Relaxed structures: Zr6AlSn

In Zr6AlSn, one Al atom in 4 was replaced by Zn or Ge. All runs used one cell of 32 atoms, in which the atoms and the lattice relaxed.

Zr6AlSn (Pm-3), relaxed in PBEsol (VASP):
{"group": "Pm-3", "cell": {"a": 5.526}, "sites": [["Al", "1a", 0, 0, 0], ["Sn", "1b", 0.5, 0.5, 0.5], ["Zr", "6g", 0, 0.2466, 0.5]]}

Zn substituting for Al in Zr6AlSn (Pm-3), 1 in 4, relaxed in r2SCAN (VASP):
{"group": "Im-3", "cell": {"a": 11.172}, "sites": [["Al", "6b", 0, 0, 0.5], ["Sn", "8c", 0.25, 0.25, 0.25], ["Zn", "2a", 0, 0, 0], ["Zr", "24g", 0, 0.1223, 0.251], ["Zr", "24g", 0, 0.3761, 0.2496]]}

Zn substituting for Al in Zr6AlSn (Pm-3), 1 in 4, relaxed in PBEsol (VASP):
{"group": "Im-3", "cell": {"a": 11.042}, "sites": [["Al", "6b", 0, 0, 0.5], ["Sn", "8c", 0.25, 0.25, 0.25], ["Zn", "2a", 0, 0, 0], ["Zr", "24g", 0, 0.1227, 0.2501], ["Zr", "24g", 0, 0.3763, 0.2496]]}

Ge substituting for Al in Zr6AlSn (Pm-3), 1 in 4, relaxed in r2SCAN (VASP):
{"group": "Im-3", "cell": {"a": 11.162}, "sites": [["Al", "6b", 0, 0, 0.5], ["Ge", "2a", 0, 0, 0], ["Sn", "8c", 0.25, 0.25, 0.25], ["Zr", "24g", 0, 0.123, 0.2478], ["Zr", "24g", 0, 0.3767, 0.25]]}

Ge substituting for Al in Zr6AlSn (Pm-3), 1 in 4, relaxed in PBEsol (VASP):
{"group": "Im-3", "cell": {"a": 11.036}, "sites": [["Al", "6b", 0, 0, 0.5], ["Ge", "2a", 0, 0, 0], ["Sn", "8c", 0.25, 0.25, 0.25], ["Zr", "24g", 0, 0.1231, 0.2475], ["Zr", "24g", 0, 0.3766, 0.25]]}
